Fe7NiN2 (I4/mmm)

This crystal was modelled from Mn4N (Pm-3m) by replacing 87.5% of the Mn by Fe in an ordered pattern, then replacing Mn by Ni.

Method
Our DFT code relaxed the cell in r2SCAN, with our DFT code's soft PAW datasets, plane waves to 500 eV, Gaussian smearing of 0.1 eV. A copy was also relaxed with the hybrid HSE06 (our DFT code) and PBEsol (our DFT code).

Computing times, on virtual CPUs of a shared AMD EPYC server
Method | k-points | One run
r2SCAN (our DFT code) | 9×9×9 | 2.6 min on 1 CPU
PBEsol (our DFT code) | 9×9×9 | 83 s on 1 CPU
MS0 (VASP) | 9×9×9 | not given
r2SCAN (our DFT code, second run) | 9×9×9 | 67 s on 1 CPU
HSE06 (our DFT code) | 9×9×9 | 94 s on 16 CPUs
HSE06 (VASP) | 5×5×5 | not given
PBEsol+DMFT (w2dynamics) | 10×10×10 | not given
One run is the wall time to compute the 10-atom cell from scratch, at fixed geometry with those k-points, plus any analysis of its bands, orbitals and charges, which differs between methods. DMFT's k-points and times are for primitive cells, which can have fewer atoms, and one run covers its bands and all the iterations of its loop.

r2SCAN tends to overstate a metal's moments. HSE06 tends to make a metal's bands too wide and its moments too large, so a GGA is often nearer to measurement. The density of states is a broadened average over interpolated bands, and can be 20% or more from the value at the Fermi level itself. Bulk Fe7NiN2 was computed with parallel spins. At its relaxed geometry under PBEsol, the lower of two antiparallel starts ends about 35 meV per magnetic atom higher, and no other order was tried.

Structure
data_Fe7NiN2
_symmetry_space_group_name_H-M 'I4/mmm'
_symmetry_Int_Tables_number 139
_cell_length_a 5.404
_cell_length_b 5.404
_cell_length_c 7.394
_cell_angle_alpha 90
_cell_angle_beta 90
_cell_angle_gamma 90
loop_
_atom_site_label
_atom_site_fract_x
_atom_site_fract_y
_atom_site_fract_z
N1 0 0 0.2532
Fe1 0 0.5 0
Fe2 0.25 0.25 0.25
Fe3 0 0 0
Ni1 0 0 0.5

Properties
Property | r2SCAN | HSE06 | PBEsol
Formation energy (eV/atom) | −0.075 | −0.101 | −0.095
Spin moment per atom (μB) | 1.95 | 2.05 | 1.61
Volume per atom (Å³) | 10.80 | 11.20 | 10.19
Bulk modulus (GPa) | n/a | n/a | 178
Density of states at E_F (states/eV per atom) | 0.58 | 0.26 | 0.92
Shear modulus (GPa) | n/a | n/a | 77

It has no band gap in r2SCAN, and the states at the Fermi level are mainly Fe d. It has none in HSE06 either. In GPAW, PBEsol gives a volume per atom of 10.43 Å³ (while in our DFT code it gives 10.19 Å³). Dynamical mean-field theory (PBEsol+DMFT in w2dynamics; U = 7.2 eV and J = 0.82 eV on Fe d; U = 8.9 eV and J = 0.93 eV on Ni d; a static U of 6 eV on N p) describes the paramagnet at 600 K. Such results depend on U and J, and some true Mott insulators stay metals. The paramagnet is a metal whose carriers scatter strongly off the large moments of Fe, so no mass enhancement is given. It has unscreened d moments of up to 2.8 μB.

Stability
At 0 K, r2SCAN finds no imaginary vibration at the zone centre.